Mg4BrClI6 (Cm)

This crystal was modelled from Mg2BrI3 (Pm) by replacing 50% of the Br by Cl in an ordered pattern.

Structure relaxed by HSE06+D3 in the program VASP. Relaxed separately: r2SCAN+D3(BJ) (our DFT code) and the machine-learned potential PET-OMAD-S+D3(BJ).

Computing times, on virtual CPUs of a shared AMD EPYC server
Method | k-points | One run
HSE06+D3 (VASP) | 2×2×2 | not given
r2SCAN+D3(BJ) (our DFT code) | 4×4×4 | 2.3 min on 1 CPU
r2SCAN+D3(BJ)-ATM (our DFT code) | 4×4×4 | 76 s on 2 CPUs
SCAN+rVV10 (VASP) | 4×4×4 | not given
CAM-B3LYP (VASP) | 2×2×2 | not given
PET-OMAD-S+D3(BJ) | n/a | under 1 s on 1 CPU
One run is the wall time to compute the 12-atom cell from scratch, at fixed geometry with those k-points, plus any analysis of its bands, orbitals and charges, which differs between methods. Semilocal runs correct the energies, forces and stresses of HSE06+D3 (VASP) for a coarse k-mesh, and a single run's time leaves them out.

Spin-orbit coupling is left out of the properties listed below, though the crystal holds I. The formation energy's elemental references include the Br2 molecule and the I2 molecule. HSE06+D3 (VASP): In tests on layered crystals, this functional mostly had a layer's own lattice within 1%, but put the layers 2 to 3% too far apart. The HSE06+D3 k-mesh is coarse, which can put its gap about 0.05 eV off.

Property | Method and value
Band gap (eV) | HSE06+D3 gives 4.46, r2SCAN+D3(BJ) gives 4.14
Formation energy (eV/atom) | r2SCAN+D3(BJ) gives −1.598, PET-OMAD-S+D3(BJ) gives −1.519
Volume per atom (Å³) | HSE06+D3 gives 33.09, r2SCAN+D3(BJ) gives 32.31, PET-OMAD-S+D3(BJ) gives 29.24
Bulk modulus (GPa) | PET-OMAD-S+D3(BJ) gives 23

In HSE06+D3 the gap is direct in this ordered cell; the valence edge is mainly I p; the conduction edge is mainly Mg s and I s. CAM-B3LYP typically makes a semiconductor's gap 2.5 eV too wide. The hybrid CAM-B3LYP in the program VASP disagrees on the band gap, giving 7.22 eV.

At 0 K, HSE06+D3 finds no imaginary vibration at the zone centre.

Monoclinic, Cm (No. 8), with a = 13.959 Å, b = 8.126 Å, c = 9.825 Å, β = 134.5°
Mg 4b (0.2504, 0.246, 0.997), 2a (0.5048, 0, 0.510), 2a (0.0077, 0, 0.515)
Cl 2a (0.2550, 0, 0.834)
Br 2a (0.7692, 0, 0.834)
I 4b (0.4640, 0.249, 0.675), 4b (0.0389, 0.250, 0.336), 2a (0.2182, 0, 0.175), 2a (0.7203, 0, 0.174)